Crystal record: Ga4SeS3 (Pm)

Ga4SeS3 was modelled from In4SeS3 (Pm; itself made from InS by substitution) by replacing In by Ga.

Method
Structure relaxed by PBEsol in the program VASP. Also run on that structure: G0W0@PBEsol (VASP) and r2SCAN+D3(BJ) (GPAW). Relaxed separately: the machine-learned potential PET-OMat-S.

Computing times, on virtual CPUs of a shared server
Method | k-points | One run
PBEsol (VASP) | 6×7×3 | not given
r2SCAN+D3(BJ) (GPAW) | 6×7×3 | 3.1 min on 2 CPUs
HSE06@PBE (GPAW) | 3×4×2 | 55 s on 2 CPUs
G0W0@PBEsol (VASP) | 3×3×1 | not given
PET-OMat-S | n/a | under 1 s on 1 CPU
One run is the wall time to compute the 8-atom cell from scratch, at fixed geometry with those k-points, plus any analysis of its bands, orbitals and charges, which differs between methods.

The cell's proportions changed by 38% as it relaxed. The G0W0@PBEsol k-mesh misses a band edge, which was reached by a step of 0.33 eV along the PBEsol bands. The formation energy's elemental references include the S8 molecule. In PBEsol, the valence edge lies off the points of symmetry and was only roughly located, which at times puts the hole mass 10% or more off.

Structure
The crystal is monoclinic (Pm). Its primitive cell in POSCAR format:
Ga4SeS3
1.0
-5.3073 0 0.0309
0 3.6745 0
0.0714 0 -9.3419
S Se Ga
3 1 4
Direct
0.344 0.5 0.1671
0.6497 0.5 0.8419
0.8444 0 0.3311
0.1386 0 0.6536
0.5896 0.5 0.3761
0.4342 0.5 0.624
0.0846 0 0.1257
0.9149 0 0.8805

Properties
Property | Method and value
Band gap (eV) | PBEsol gives 1.68, G0W0@PBEsol gives 2.66, r2SCAN+D3(BJ) gives 2.14
Formation energy (eV/atom) | PBEsol gives −0.557, PET-OMat-S gives −0.560
Volume per atom (Å³) | PBEsol gives 22.77, PET-OMat-S gives 24.57
Bulk modulus (GPa) | PET-OMat-S gives 32
Harmonic-mean hole mass (m_e) | PBEsol gives 0.53

In PBEsol the gap is indirect; the valence edge is mainly S p and Ga p. PBEsol in the program GPAW has no result, as it relaxes the crystal to another structure.

Stability
At 0 K, PET-OMat-S finds no imaginary vibration in a supercell of 64 atoms.